Relaxed structures: KIn2ClBr2

Films of KIn2ClBr2 with (110) faces were cut to different thicknesses. Each has the bulk's composition, and bare surfaces. Indices refer to the conventional cell of the ordered crystal (I4/mmm). The in-plane lattice was held at the bulk's, and all atoms relaxed.

The (110) surface of KIn2ClBr2 (I4/mmm), 6.4 Å film, relaxed in PBEsol (GPAW):
12
Lattice="10.1706 -0.0004 0 -2.0204 6.0844 0 0 0 16.213" pbc="T T F"
In 2.93 0.973 6.432
In 5.22 5.111 6.432
Cl 0 0 6.612
K -1.01 3.042 6.575
Br 6.123 2.033 6.841
Br 2.027 4.051 6.841
Br 3.038 1.009 9.372
Br 5.113 5.075 9.372
K 0 0 9.638
Cl -1.01 3.042 9.601
In 6.23 2.069 9.781
In 1.92 4.015 9.781

The (110) surface of KIn2ClBr2 (I4/mmm), 6.4 Å film, relaxed in r2SCAN (VASP):
12
Lattice="10.3657 0.0014 0 -2.0581 6.198 0 0 0 16.213" pbc="T T F"
In 2.969 0.986 6.383
In 5.339 5.213 6.383
Cl 0 0 6.604
K -1.029 3.099 6.553
Br 6.283 2.086 6.899
Br 2.025 4.113 6.899
Br 3.054 1.014 9.314
Br 5.254 5.185 9.314
Cl -1.029 3.099 9.609
K 0 0 9.66
In 6.368 2.114 9.83
In 1.94 4.085 9.83

The (110) surface of KIn2ClBr2 (I4/mmm), 9.6 Å film, relaxed in PBEsol (GPAW):
18
Lattice="10.1706 -0.0004 0 -2.0204 6.0844 0 0 0 19.4261" pbc="T T F"
Br 6.082 2.02 6.528
Br 2.068 4.064 6.528
In 2.967 0.985 6.563
K -1.01 3.042 6.608
In 5.183 5.099 6.563
Cl 0 0 6.681
K 0 0 9.713
Br 3.058 1.015 9.713
In 6.218 2.065 9.713
Cl -1.01 3.042 9.713
In 1.933 4.019 9.713
Br 5.093 5.069 9.713
Cl 0 0 12.745
K -1.01 3.042 12.818
In 2.967 0.985 12.863
Br 6.082 2.02 12.898
Br 2.068 4.064 12.898
In 5.183 5.099 12.863

The (110) surface of KIn2ClBr2 (I4/mmm), 9.6 Å film, relaxed in r2SCAN (VASP):
18
Lattice="10.3657 0.0014 0 -2.0581 6.198 0 0 0 19.4261" pbc="T T F"
In 3.015 1.001 6.492
Br 6.234 2.07 6.49
Br 2.074 4.129 6.49
In 5.293 5.198 6.492
K -1.029 3.099 6.582
Cl 0 0 6.658
K 0 0 9.713
Br 3.081 1.023 9.713
In 6.33 2.102 9.713
Cl -1.029 3.099 9.713
In 1.978 4.097 9.713
Br 5.226 5.176 9.713
Cl 0 0 12.768
K -1.029 3.099 12.844
In 3.015 1.001 12.934
Br 6.234 2.07 12.936
Br 2.074 4.129 12.936
In 5.293 5.198 12.934

The (110) surface of KIn2ClBr2 (I4/mmm), 12.9 Å film, relaxed in PBEsol (GPAW):
24
Lattice="10.1706 -0.0004 0 -2.0204 6.0844 0 0 0 22.6391" pbc="T T F"
In 2.906 0.965 6.342
In 5.244 5.119 6.342
Cl 0 0 6.678
K -1.01 3.042 6.69
Br 6.117 2.031 6.763
Br 2.033 4.053 6.763
Br 3.047 1.012 9.292
Br 5.103 5.072 9.292
K 0 0 9.757
In 6.133 2.036 9.75
Cl -1.01 3.042 9.754
In 2.018 4.048 9.75
Cl 0 0 12.885
In 3.028 1.005 12.889
K -1.01 3.042 12.882
In 5.123 5.079 12.889
Br 6.113 2.03 13.347
Br 2.037 4.054 13.347
K 0 0 15.95
Br 3.043 1.01 15.876
Br 5.107 5.074 15.876
Cl -1.01 3.042 15.961
In 6.254 2.077 16.298
In 1.896 4.007 16.298

The (110) surface of KIn2ClBr2 (I4/mmm), 12.9 Å film, relaxed in r2SCAN (VASP):
24
Lattice="10.3657 0.0014 0 -2.0581 6.198 0 0 0 22.6391" pbc="T T F"
In 2.916 0.968 6.188
In 5.392 5.231 6.188
Cl 0 0 6.616
K -1.029 3.099 6.643
Br 6.278 2.085 6.721
Br 2.029 4.115 6.721
Br 3.069 1.019 9.122
Br 5.239 5.18 9.122
K 0 0 9.745
In 6.214 2.064 9.676
Cl -1.029 3.099 9.731
In 2.093 4.136 9.676
Cl 0 0 12.908
K -1.029 3.099 12.894
In 3.122 1.037 12.963
In 5.185 5.163 12.963
Br 6.268 2.081 13.517
Br 2.04 4.118 13.517
Br 3.058 1.016 15.918
Br 5.249 5.184 15.918
K 0 0 15.996
Cl -1.029 3.099 16.023
In 6.421 2.132 16.451
In 1.887 4.067 16.451
